Relaxed structures: RuNiGe2

In RuNiGe2, every Ni atom was replaced by Pd or Ir. Each began in the structure of RuNiGe2, and the atoms and the lattice relaxed within its symmetry.

RuNiGe2 (P4/mmm), relaxed in r2SCAN (our DFT code):
{"group": "P4/mmm", "cell": {"a": 3.019, "c": 5.75}, "sites": [["Ge", "2h", 0.5, 0.5, 0.2383], ["Ni", "1a", 0, 0, 0], ["Ru", "1b", 0, 0, 0.5]]}

RuNiGe2 (P4/mmm), relaxed in LDA (VASP):
{"group": "P4/mmm", "cell": {"a": 2.997, "c": 5.712}, "sites": [["Ge", "2h", 0.5, 0.5, 0.2384], ["Ni", "1a", 0, 0, 0], ["Ru", "1b", 0, 0, 0.5]]}

RuNiGe2 (P4/mmm), relaxed in r2SCAN-L (VASP):
{"group": "P4/mmm", "cell": {"a": 3.042, "c": 5.786}, "sites": [["Ge", "2h", 0.5, 0.5, 0.2383], ["Ni", "1a", 0, 0, 0], ["Ru", "1b", 0, 0, 0.5]]}

RuNiGe2 (P4/mmm), relaxed in HSE06 (our DFT code):
{"group": "P4/mmm", "cell": {"a": 2.986, "c": 5.814}, "sites": [["Ge", "2h", 0.5, 0.5, 0.2392], ["Ni", "1a", 0, 0, 0], ["Ru", "1b", 0, 0, 0.5]]}

RuPdGe2 (P4/mmm), relaxed in r2SCAN (our DFT code):
{"group": "P4/mmm", "cell": {"a": 3.003, "c": 6.465}, "sites": [["Ge", "2h", 0.5, 0.5, 0.2641], ["Pd", "1a", 0, 0, 0], ["Ru", "1b", 0, 0, 0.5]]}

RuPdGe2 (P4/mmm), relaxed in PBEsol (our DFT code):
{"group": "P4/mmm", "cell": {"a": 3.007, "c": 6.335}, "sites": [["Ge", "2h", 0.5, 0.5, 0.2614], ["Pd", "1a", 0, 0, 0], ["Ru", "1b", 0, 0, 0.5]]}

RuPdGe2 (P4/mmm), relaxed in LDA (VASP):
{"group": "P4/mmm", "cell": {"a": 2.998, "c": 6.289}, "sites": [["Ge", "2h", 0.5, 0.5, 0.2606], ["Pd", "1a", 0, 0, 0], ["Ru", "1b", 0, 0, 0.5]]}

RuPdGe2 (P4/mmm), relaxed in r2SCAN-L (VASP):
{"group": "P4/mmm", "cell": {"a": 3.021, "c": 6.543}, "sites": [["Ge", "2h", 0.5, 0.5, 0.265], ["Pd", "1a", 0, 0, 0], ["Ru", "1b", 0, 0, 0.5]]}

RuPdGe2 (P4/mmm), relaxed in HSE06 (our DFT code):
{"group": "P4/mmm", "cell": {"a": 2.982, "c": 6.495}, "sites": [["Ge", "2h", 0.5, 0.5, 0.2654], ["Pd", "1a", 0, 0, 0], ["Ru", "1b", 0, 0, 0.5]]}

RuIrGe2 (P4/mmm), relaxed in r2SCAN (our DFT code):
{"group": "P4/mmm", "cell": {"a": 3.074, "c": 5.957}, "sites": [["Ge", "2h", 0.5, 0.5, 0.2535], ["Ir", "1a", 0, 0, 0], ["Ru", "1b", 0, 0, 0.5]]}

RuIrGe2 (P4/mmm), relaxed in PBEsol (our DFT code):
{"group": "P4/mmm", "cell": {"a": 3.061, "c": 5.952}, "sites": [["Ge", "2h", 0.5, 0.5, 0.2543], ["Ir", "1a", 0, 0, 0], ["Ru", "1b", 0, 0, 0.5]]}

RuIrGe2 (P4/mmm), relaxed in LDA (VASP):
{"group": "P4/mmm", "cell": {"a": 3.054, "c": 5.935}, "sites": [["Ge", "2h", 0.5, 0.5, 0.2546], ["Ir", "1a", 0, 0, 0], ["Ru", "1b", 0, 0, 0.5]]}

RuIrGe2 (P4/mmm), relaxed in r2SCAN-L (VASP):
{"group": "P4/mmm", "cell": {"a": 3.097, "c": 6.0}, "sites": [["Ge", "2h", 0.5, 0.5, 0.2536], ["Ir", "1a", 0, 0, 0], ["Ru", "1b", 0, 0, 0.5]]}

RuIrGe2 (P4/mmm), relaxed in HSE06 (our DFT code):
{"group": "P4/mmm", "cell": {"a": 3.067, "c": 5.921}, "sites": [["Ge", "2h", 0.5, 0.5, 0.2525], ["Ir", "1a", 0, 0, 0], ["Ru", "1b", 0, 0, 0.5]]}

RuIrGe2 (P4/mmm), held on the lattice of RuNiGe2, relaxed in r2SCAN (our DFT code):
{"group": "P4/mmm", "cell": {"a": 3.019, "c": 5.75}, "sites": [["Ge", "2h", 0.5, 0.5, 0.2537], ["Ir", "1a", 0, 0, 0], ["Ru", "1b", 0, 0, 0.5]]}

RuIrGe2 (P4/mmm), held on the lattice of RuNiGe2, relaxed in PBEsol (our DFT code):
{"group": "P4/mmm", "cell": {"a": 3.011, "c": 5.735}, "sites": [["Ge", "2h", 0.5, 0.5, 0.2542], ["Ir", "1a", 0, 0, 0], ["Ru", "1b", 0, 0, 0.5]]}

RuIrGe2 (P4/mmm), held on the lattice of RuNiGe2, relaxed in LDA (VASP):
{"group": "P4/mmm", "cell": {"a": 2.997, "c": 5.712}, "sites": [["Ge", "2h", 0.5, 0.5, 0.2546], ["Ir", "1a", 0, 0, 0], ["Ru", "1b", 0, 0, 0.5]]}

RuIrGe2 (P4/mmm), held on the lattice of RuNiGe2, relaxed in r2SCAN-L (VASP):
{"group": "P4/mmm", "cell": {"a": 3.042, "c": 5.786}, "sites": [["Ge", "2h", 0.5, 0.5, 0.254], ["Ir", "1a", 0, 0, 0], ["Ru", "1b", 0, 0, 0.5]]}

RuIrGe2 (P4/mmm), held on the lattice of RuNiGe2, relaxed in HSE06 (our DFT code):
{"group": "P4/mmm", "cell": {"a": 2.986, "c": 5.814}, "sites": [["Ge", "2h", 0.5, 0.5, 0.2534], ["Ir", "1a", 0, 0, 0], ["Ru", "1b", 0, 0, 0.5]]}
